CaMg3Se4 (Pm-3m)

CaMg3Se4 was built from SnSe (Fm-3m) by replacing Sn by Mg, then replacing 25% of the Mg by Ca in an ordered pattern.

Method
Structure relaxed by r2SCAN in the program VASP. Relaxed separately: PBEsol (VASP) and the machine-learned potential SevenNet-0.

Computing times, on virtual CPUs of a shared AMD EPYC server
Method | k-points | One run
r2SCAN (VASP) | 4×4×4 | 96 s on 1 CPU
PBEsol (VASP) | 4×4×4 | 30 s on 1 CPU
SevenNet-0 | n/a | under 1 s on 1 CPU
One run is the wall time to compute the 8-atom cell from scratch, at fixed geometry with those k-points, plus any analysis of its bands, orbitals and charges, which differs between methods.

Properties
Band gap (eV): r2SCAN gives 2.13, PBEsol gives 1.48
Formation energy (eV/atom): r2SCAN gives −1.617, PBEsol gives −1.412, SevenNet-0 gives −1.385
Volume per atom (Å³): r2SCAN gives 22.05, PBEsol gives 21.68, SevenNet-0 gives 22.47
Mean static permittivity: PBEsol gives 20.2
Bulk modulus (GPa): r2SCAN gives 62, PBEsol gives 61, SevenNet-0 gives 65
Harmonic-mean electron mass (m_e): r2SCAN gives 0.297, PBEsol gives 0.280
Harmonic-mean hole mass (m_e): r2SCAN gives 0.39, PBEsol gives 0.32
Mean electronic permittivity: PBEsol gives 6.67
Shear modulus (GPa): r2SCAN gives 42, PBEsol gives 40, SevenNet-0 gives 30

In r2SCAN the gap is direct in this ordered cell; the valence edge is mainly Se p; the conduction edge is mainly Mg s. r2SCAN in the program GPAW has no result, as it didn't converge within the allowed steps.

Stability
At 0 K, PBEsol finds no imaginary vibration at the zone centre. Its r2SCAN energy of mixing from MgSe and CaSe in the Fm-3m structure is +58 meV/atom.

Structure
The crystal is cubic (Pm-3m). Its primitive cell in fractional coordinates:
a, b, c = 5.608, 5.608, 5.608 Å; α, β, γ = 90°, 90°, 90°
Se 0.5 0.5 0.5
Se 0.5 0 0
Se 0 0.5 0
Se 0 0 0.5
Ca 0 0 0
Mg 0 0.5 0.5
Mg 0.5 0 0.5
Mg 0.5 0.5 0

Ca has 6 Se at 2.80 Å; Mg has 6 Se at 2.80 Å.